Relaxed structures: NiAs

The outermost plane of Ni on both faces of a (11-20) film of NiAs was replaced by Cr or Fe. The film has 16 atoms in its cell. They relaxed, at the in-plane lattice that an earlier step gave it.

A (11-20) film of NiAs, about 7 Å thick, with Cr for the outermost Ni, spin-polarized, relaxed in PBEsol (GPAW):
16
Lattice="6.2365 0 0 0 4.951 0 0 0 18.5065" pbc="T T F"
Cr 3.118 0 6.562
As 1.09 1.238 6.55
Cr 3.118 2.476 6.562
As 5.147 3.713 6.55
Ni 0 0 8.317
Ni 0 2.476 8.317
As 4.144 1.238 8.351
As 2.092 3.713 8.351
Ni 3.118 0 10.19
As 1.026 1.238 10.155
Ni 3.118 2.476 10.19
As 5.211 3.713 10.155
Cr 0 0 11.945
Cr 0 2.476 11.945
As 4.208 1.238 11.957
As 2.029 3.713 11.957
